Relaxed structures: Ga6P5As

In Ga6P5As, every Ga atom was replaced by Al or In. Each began in the structure of Ga6P5As, and the atoms and the lattice relaxed within its symmetry.

Al6P5As (P3m1), held on the lattice of Ga6P5As, relaxed in PBEsol:
{"group": "P3m1", "cell": {"a": 3.872, "c": 18.955}, "sites": [["Al", "1a", 0, 0, 0.0024], ["Al", "1a", 0, 0, 0.4976], ["Al", "1b", "1/3", "2/3", 0.3326], ["Al", "1b", "1/3", "2/3", 0.8374], ["Al", "1c", "2/3", "1/3", 0.1675], ["Al", "1c", "2/3", "1/3", 0.6625], ["As", "1b", "1/3", "2/3", 0.709], ["P", "1a", 0, 0, 0.3733], ["P", "1a", 0, 0, 0.878], ["P", "1b", "1/3", "2/3", 0.2082], ["P", "1c", "2/3", "1/3", 0.0431], ["P", "1c", "2/3", "1/3", 0.5383]]}
